Relaxed structures: ZrTi2N4

In ZrTi2N4, a fraction x of the Ti atoms was replaced by V. Every composition used one cell of 14 atoms with 4 of these sites, and the atoms and the lattice relaxed.

ZrTi2N4 (Cmcm), relaxed in PBEsol:
{"group": "Cmcm", "cell": {"a": 2.964, "b": 9.719, "c": 9.886}, "sites": [["N", "4a", 0, 0, 0], ["N", "4c", 0, 0.456, 0.75], ["N", "8f", 0, 0.2681, 0.1189], ["Ti", "8f", 0, 0.368, 0.5694], ["Zr", "4c", 0, 0.1144, 0.75]]}

ZrTi2N4 (Cmcm), relaxed in r2SCAN+D3(BJ):
{"group": "Cmcm", "cell": {"a": 2.971, "b": 9.744, "c": 9.927}, "sites": [["N", "4a", 0, 0, 0], ["N", "4c", 0, 0.457, 0.75], ["N", "8f", 0, 0.2681, 0.1179], ["Ti", "8f", 0, 0.3679, 0.5695], ["Zr", "4c", 0, 0.114, 0.75]]}

ZrTi2N4 (Cmcm), relaxed in HSE06:
{"group": "Cmcm", "cell": {"a": 2.967, "b": 9.731, "c": 9.925}, "sites": [["N", "4a", 0, 0, 0], ["N", "4c", 0, 0.4575, 0.75], ["N", "8f", 0, 0.2678, 0.1173], ["Ti", "8f", 0, 0.3676, 0.5694], ["Zr", "4c", 0, 0.1134, 0.75]]}

Zr2Ti3VN8 (Cm), relaxed in PBEsol:
{"group": "Cm", "cell": {"a": 9.641, "b": 2.945, "c": 9.854, "beta": 90.16}, "sites": [["N", "2a", 0.0013, 0, 0.0057], ["N", "2a", 0.0458, 0.5, 0.751], ["N", "2a", 0.2284, 0.5, 0.3773], ["N", "2a", 0.2363, 0.5, 0.1181], ["N", "2a", 0.2688, 0, 0.6173], ["N", "2a", 0.2732, 0, 0.8841], ["N", "2a", 0.451, 0, 0.2426], ["N", "2a", 0.4976, 0.5, 0.4983], ["Ti", "2a", 0.1271, 0.5, 0.5691], ["Ti", "2a", 0.1319, 0.5, 0.9329], ["Ti", "2a", 0.3639, 0, 0.4349], ["V", "2a", 0.3737, 0, 0.0745], ["Zr", "2a", 0.1181, 0, 0.2447], ["Zr", "2a", 0.3828, 0.5, 0.7495]]}

Zr2Ti3VN8 (Cm), relaxed in r2SCAN+D3(BJ):
{"group": "Cm", "cell": {"a": 9.671, "b": 2.951, "c": 9.886, "beta": 90.21}, "sites": [["N", "2a", 0.0016, 0, 0.0053], ["N", "2a", 0.0449, 0.5, 0.7509], ["N", "2a", 0.228, 0.5, 0.3784], ["N", "2a", 0.236, 0.5, 0.1171], ["N", "2a", 0.2689, 0, 0.6164], ["N", "2a", 0.2733, 0, 0.8848], ["N", "2a", 0.4519, 0, 0.2422], ["N", "2a", 0.4973, 0.5, 0.4984], ["Ti", "2a", 0.1266, 0.5, 0.5695], ["Ti", "2a", 0.132, 0.5, 0.9328], ["Ti", "2a", 0.3636, 0, 0.4352], ["V", "2a", 0.3745, 0, 0.0749], ["Zr", "2a", 0.1188, 0, 0.2443], ["Zr", "2a", 0.3827, 0.5, 0.7499]]}

Zr2Ti3VN8 (Cm), relaxed in HSE06:
{"group": "Cm", "cell": {"a": 9.653, "b": 2.945, "c": 9.897, "beta": 90.28}, "sites": [["N", "2a", 0.0044, 0, 0.0068], ["N", "2a", 0.0443, 0.5, 0.7508], ["N", "2a", 0.2271, 0.5, 0.3781], ["N", "2a", 0.2375, 0.5, 0.1158], ["N", "2a", 0.2669, 0, 0.6155], ["N", "2a", 0.2741, 0, 0.8842], ["N", "2a", 0.452, 0, 0.2411], ["N", "2a", 0.4945, 0.5, 0.5006], ["Ti", "2a", 0.124, 0.5, 0.5707], ["Ti", "2a", 0.134, 0.5, 0.9335], ["Ti", "2a", 0.3606, 0, 0.4367], ["V", "2a", 0.3775, 0, 0.0763], ["Zr", "2a", 0.1207, 0, 0.241], ["Zr", "2a", 0.3824, 0.5, 0.7489]]}

ZrTiVN4 (Cmc21), relaxed in PBEsol:
{"group": "Cmc2_1", "cell": {"a": 2.934, "b": 9.558, "c": 9.82}, "sites": [["N", "4a", 0, 0.0024, 0.9962], ["N", "4a", 0, 0.2646, 0.383], ["N", "4a", 0, 0.2752, 0.1193], ["N", "4a", 0, 0.4501, 0.756], ["Ti", "4a", 0, 0.3655, 0.563], ["V", "4a", 0, 0.3768, 0.9273], ["Zr", "4a", 0, 0.12, 0.7552]]}

ZrTiVN4 (Cmc21), relaxed in r2SCAN+D3(BJ):
{"group": "Cmc2_1", "cell": {"a": 2.942, "b": 9.597, "c": 9.855}, "sites": [["N", "4a", 0, 0.0034, 0.9966], ["N", "4a", 0, 0.2646, 0.3842], ["N", "4a", 0, 0.2756, 0.1188], ["N", "4a", 0, 0.4517, 0.7568], ["Ti", "4a", 0, 0.3642, 0.562], ["V", "4a", 0, 0.3794, 0.926], ["Zr", "4a", 0, 0.1213, 0.7557]]}

ZrTiVN4 (Cmc21), relaxed in HSE06:
{"group": "Cmc2_1", "cell": {"a": 2.933, "b": 9.594, "c": 9.903}, "sites": [["N", "4a", 0, 0.0093, 0.9935], ["N", "4a", 0, 0.2614, 0.3859], ["N", "4a", 0, 0.277, 0.1205], ["N", "4a", 0, 0.453, 0.7581], ["Ti", "4a", 0, 0.3598, 0.5591], ["V", "4a", 0, 0.3854, 0.9232], ["Zr", "4a", 0, 0.1247, 0.7597]]}

Zr2TiV3N8 (Cm), relaxed in PBEsol:
{"group": "Cm", "cell": {"a": 9.453, "b": 2.928, "c": 9.77, "beta": 90.18}, "sites": [["N", "2a", 0.0011, 0, 0.0059], ["N", "2a", 0.0499, 0.5, 0.743], ["N", "2a", 0.23, 0.5, 0.3829], ["N", "2a", 0.2337, 0.5, 0.1199], ["N", "2a", 0.2674, 0, 0.613], ["N", "2a", 0.2747, 0, 0.8816], ["N", "2a", 0.4447, 0, 0.2505], ["N", "2a", 0.499, 0.5, 0.4975], ["Ti", "2a", 0.1323, 0.5, 0.9371], ["V", "2a", 0.1214, 0.5, 0.5665], ["V", "2a", 0.3713, 0, 0.4353], ["V", "2a", 0.3751, 0, 0.0722], ["Zr", "2a", 0.1205, 0, 0.2488], ["Zr", "2a", 0.3788, 0.5, 0.7456]]}

Zr2TiV3N8 (Cm), relaxed in r2SCAN+D3(BJ):
{"group": "Cm", "cell": {"a": 9.489, "b": 2.94, "c": 9.796, "beta": 90.17}, "sites": [["N", "2a", 0.0024, 0, 0.0053], ["N", "2a", 0.0487, 0.5, 0.7421], ["N", "2a", 0.23, 0.5, 0.384], ["N", "2a", 0.2341, 0.5, 0.1187], ["N", "2a", 0.268, 0, 0.6117], ["N", "2a", 0.2753, 0, 0.882], ["N", "2a", 0.4473, 0, 0.2488], ["N", "2a", 0.4994, 0.5, 0.4965], ["Ti", "2a", 0.1337, 0.5, 0.9378], ["V", "2a", 0.1158, 0.5, 0.5662], ["V", "2a", 0.3674, 0, 0.4389], ["V", "2a", 0.3785, 0, 0.0746], ["Zr", "2a", 0.1218, 0, 0.248], ["Zr", "2a", 0.3775, 0.5, 0.7453]]}

Zr2TiV3N8 (Cm), relaxed in HSE06:
{"group": "Cm", "cell": {"a": 9.464, "b": 2.947, "c": 9.805, "beta": 90.37}, "sites": [["N", "2a", 0.0055, 0, 0.0056], ["N", "2a", 0.0474, 0.5, 0.74], ["N", "2a", 0.2291, 0.5, 0.3864], ["N", "2a", 0.2362, 0.5, 0.1179], ["N", "2a", 0.2665, 0, 0.6107], ["N", "2a", 0.2756, 0, 0.8814], ["N", "2a", 0.4513, 0, 0.2454], ["N", "2a", 0.4987, 0.5, 0.4909], ["Ti", "2a", 0.1355, 0.5, 0.9401], ["V", "2a", 0.1068, 0.5, 0.5645], ["V", "2a", 0.3635, 0, 0.447], ["V", "2a", 0.3831, 0, 0.0784], ["Zr", "2a", 0.1256, 0, 0.2465], ["Zr", "2a", 0.3751, 0.5, 0.7452]]}

ZrV2N4 (Cmcm), unstable to distortion according to a learned potential, relaxed in PBEsol:
{"group": "Cmcm", "cell": {"a": 2.919, "b": 9.381, "c": 9.705}, "sites": [["N", "4a", 0, 0, 0], ["N", "4c", 0, 0.4452, 0.75], ["N", "8f", 0, 0.2694, 0.116], ["V", "8f", 0, 0.3749, 0.5658], ["Zr", "4c", 0, 0.1216, 0.75]]}

ZrV2N4 (Cmcm), unstable to distortion according to a learned potential, relaxed in r2SCAN+D3(BJ):
{"group": "Cmcm", "cell": {"a": 2.93, "b": 9.412, "c": 9.716}, "sites": [["N", "4a", 0, 0, 0], ["N", "4c", 0, 0.4466, 0.75], ["N", "8f", 0, 0.2699, 0.1149], ["V", "8f", 0, 0.3759, 0.5654], ["Zr", "4c", 0, 0.1226, 0.75]]}

ZrV2N4 (Cmcm), unstable to distortion according to a learned potential, relaxed in HSE06:
{"group": "Cmcm", "cell": {"a": 2.951, "b": 9.351, "c": 9.63}, "sites": [["N", "4a", 0, 0, 0], ["N", "4c", 0, 0.4463, 0.75], ["N", "8f", 0, 0.2702, 0.1138], ["V", "8f", 0, 0.3781, 0.5625], ["Zr", "4c", 0, 0.1235, 0.75]]}
